Relaxed structures: YCI

Biaxial strain was applied to a sheet of YCI in its plane. Positive strain is tensile. Only the atoms relaxed in the strained cells.

A sheet of YCI, -1.2% biaxial strain in its plane, relaxed in PBE (Quantum ESPRESSO):
6
Lattice="-3.8648 0 0 1.9324 -3.6212 0 0 0 19.9496" pbc="T T F"
I 0 -1.481 6.464
Y -1.932 -2.658 8.581
C -1.932 -0.576 9.645
C 0 -3.046 10.305
Y 0 -0.963 11.368
I -1.932 -2.14 13.485

A sheet of YCI, +1.2% biaxial strain in its plane, relaxed in PBE (Quantum ESPRESSO):
6
Lattice="-3.9587 0 0 1.9793 -3.7092 0 0 0 19.9496" pbc="T T F"
I 0 -1.485 6.533
Y -1.979 -2.69 8.621
C -1.979 -0.593 9.678
C 0 -3.117 10.272
Y 0 -1.019 11.329
I -1.979 -2.224 13.416

A sheet of YCI, +2.4% biaxial strain in its plane, relaxed in PBE (Quantum ESPRESSO):
6
Lattice="-4.0056 0 0 2.0028 -3.7532 0 0 0 19.9496" pbc="T T F"
I 0 -1.486 6.566
Y -2.003 -2.706 8.638
C -2.003 -0.599 9.691
C 0 -3.154 10.258
Y 0 -1.047 11.311
I -2.003 -2.267 13.384
